Relaxed structures: Cd3ZnSeTe3

One point defect at a time was put into Cd3ZnSeTe3: Zn vacancy; Cd vacancy (next to 1 Se and 3 Te); Se-on-Te antisite (next to 3 Cd and 1 Zn). The perfect cell has 32 atoms. Its lattice was held, and the atoms relaxed.

Cd3ZnSeTe3 (Pm), relaxed in PBEsol (VASP):
{"group": "Pm", "cell": {"a": 6.276, "b": 4.442, "c": 8.888, "beta": 90.16}, "sites": [["Cd", "1a", 0.0089, 0, 0.5093], ["Cd", "1a", 0.9748, 0, 0.9889], ["Cd", "1b", 0.5088, 0.5, 0.2386], ["Se", "1b", 0.7397, 0.5, 0.987], ["Te", "1a", 0.2401, 0, 0.2425], ["Te", "1a", 0.2792, 0, 0.7586], ["Te", "1b", 0.7389, 0.5, 0.5126], ["Zn", "1b", 0.5097, 0.5, 0.7625]]}

A neutral Zn vacancy in Cd3ZnSeTe3 (Pm), 32-atom cell, relaxed in PBEsol (VASP):
31
Lattice="6.2642 0 -8.879 6.2764 -8.8848 0.0086 -6.2764 -8.8848 -0.0086" pbc="T T T"
Cd 3.076 -11.114 -6.779
Cd 9.352 -11.098 -6.77
Cd 9.268 -6.664 -6.794
Te 4.773 -13.354 -6.72
Te -1.504 -8.857 -6.729
Te 4.755 -8.869 -6.722
Cd 2.985 -6.664 -6.731
Te 4.755 -4.459 -6.722
Cd 0.013 -8.792 -4.368
Cd 0.013 -4.535 -4.368
Te 1.597 -15.548 -4.321
Cd -0.133 -13.304 -4.284
Te 1.634 -11.107 -4.326
Cd 6.143 -8.908 -4.276
Te 1.634 -2.221 -4.326
Te 1.821 -6.664 -4.18
Te -1.717 -8.876 -2.151
Te 4.56 -13.336 -2.142
Zn -3.137 -11.143 -2.112
Zn 3.139 -11.069 -2.103
Te 4.381 -8.761 -2.146
Zn -3.203 -6.664 -2.112
Te 4.381 -4.566 -2.146
Cd 0.098 -13.307 -0.183
Cd 6.375 -8.905 -0.175
Se 1.747 -6.664 -0.208
Se 1.594 -15.548 -0.129
Se 1.623 -11.102 -0.133
Cd 0.225 -8.791 -0.074
Cd 0.225 -4.537 -0.074
Se 1.623 -2.225 -0.133

A neutral Cd vacancy (next to 1 Se and 3 Te) in Cd3ZnSeTe3 (Pm), 32-atom cell, relaxed in PBEsol (VASP):
31
Lattice="6.2642 0 -8.879 6.2764 -8.8848 0.0086 -6.2764 -8.8848 -0.0086" pbc="T T T"
Cd 6.371 -8.883 -8.852
Cd 6.371 -4.444 -8.852
Cd 3.132 -10.957 -6.765
Cd 9.391 -6.664 -6.758
Cd 3.132 -2.37 -6.765
Te 4.781 -13.264 -6.725
Te 4.569 -8.526 -6.721
Te 4.569 -4.801 -6.721
Te 4.781 -0.063 -6.725
Cd 6.151 -8.871 -4.464
Te 1.818 -6.664 -4.482
Cd 6.151 -4.456 -4.464
Cd 0.005 -8.785 -4.35
Cd 0.005 -4.543 -4.35
Te 1.641 -15.548 -4.336
Te 1.618 -11.11 -4.349
Te 1.618 -2.217 -4.349
Te 4.528 -8.88 -2.153
Te 4.528 -4.447 -2.153
Te 4.541 -13.338 -2.134
Zn -3.208 -11.102 -2.105
Zn 3.069 -11.11 -2.097
Te -1.735 -8.873 -2.143
Zn -3.254 -6.664 -2.062
Zn 3.005 -6.664 -2.145
Cd 0.218 -13.424 -0.119
Se 1.617 -11.112 -0.09
Cd -6.058 -8.788 -0.128
Se 1.628 -6.664 -0.097
Se 1.617 -2.215 -0.09
Se -4.529 -6.664 -0.015

A neutral Se-on-Te antisite (next to 3 Cd and 1 Zn) in Cd3ZnSeTe3 (Pm), 32-atom cell, relaxed in PBEsol (VASP):
32
Lattice="6.2642 0 -8.879 6.2764 -8.8848 0.0086 -6.2764 -8.8848 -0.0086" pbc="T T T"
Cd 3.089 -11.118 -6.762
Cd 9.365 -11.094 -6.753
Cd 9.345 -6.664 -6.783
Te 4.784 -13.344 -6.703
Te -1.493 -8.868 -6.712
Te 4.736 -8.866 -6.712
Te 4.736 -4.461 -6.712
Cd 3.008 -6.664 -6.644
Cd -0.055 -13.31 -4.361
Cd 6.221 -8.902 -4.353
Cd 0.017 -8.78 -4.354
Cd 0.017 -4.548 -4.354
Te 1.635 -15.548 -4.33
Te 1.63 -11.074 -4.333
Se 1.634 -6.664 -4.316
Te 1.63 -2.254 -4.333
Te 4.539 -13.337 -2.16
Te -1.738 -8.875 -2.169
Te 4.498 -8.867 -2.157
Zn 2.997 -6.664 -2.223
Te 4.498 -4.46 -2.157
Zn -3.194 -11.103 -2.123
Zn 3.082 -11.109 -2.114
Zn -3.202 -6.664 -2.092
Se 1.63 -6.664 -0.156
Cd 0.143 -13.339 -0.107
Se 1.633 -11.109 -0.114
Cd -6.133 -8.873 -0.115
Cd 0.145 -8.882 -0.089
Se -4.635 -6.664 -0.081
Cd 0.145 -4.446 -0.089
Se 1.633 -2.218 -0.114
